Tetragonal KSbO2S from first principles

This crystal was derived from KNbO2S (P4mm; itself made from KNbO3 by substitution) by replacing Nb by Sb.

How was it computed?
Quantum ESPRESSO relaxed the cell in PBE, with SPMS 1.0 norm-conserving PBE pseudopotentials, cutoffs of 80 Ry for the orbitals and 320 Ry for the density, and Gaussian smearing of 0.1 eV. That geometry also served for LAK (VASP). A copy was also relaxed with the machine-learned potential PET-OMat-S.

Computing times, on virtual CPUs of a shared server
Method | k-points | One run
PBE (Quantum ESPRESSO) | 9×9×6 | 94 s on 4 CPUs
LAK (VASP) | 9×9×6 | not given
PET-OMat-S | n/a | under 1 s on 1 CPU
One run is the wall time to compute the 5-atom cell from scratch, at fixed geometry with those k-points, plus any analysis of its bands, orbitals and charges, which differs between methods.

The density of states is a broadened average over interpolated bands, and can be 20% or more from the value at the Fermi level itself. The orbitals' densities at the program's own Fermi level add up to more than the PBE density of states. Two such values in three are over 10% too low, and some by half. The formation energy's elemental references include the S8 molecule.

Where are the atoms?
data_KSbO2S
_symmetry_space_group_name_H-M 'P4mm'
_symmetry_Int_Tables_number 99
_cell_length_a 3.833
_cell_length_b 3.833
_cell_length_c 6.7
_cell_angle_alpha 90
_cell_angle_beta 90
_cell_angle_gamma 90
loop_
_atom_site_label
_atom_site_fract_x
_atom_site_fract_y
_atom_site_fract_z
O1 0 0.5 0.0639
S1 0 0 0.6139
K1 0.5 0.5 0.3652
Sb1 0 0 0.9583

What is known of its stability?
At 0 K, PET-OMat-S finds no imaginary vibration in a supercell of 40 atoms.

What does the calculation predict?
Property | Method and value
Formation energy (eV/atom) | PBE gives −1.027
Volume per atom (Å³) | PBE gives 19.69, PET-OMat-S gives 19.52
Bulk modulus (GPa) | PET-OMat-S gives 55
Density of states at E_F (states/eV per atom) | PBE gives 0.30, LAK gives 0.18

It has no band gap in PBE, and the states at the Fermi level are mainly S p.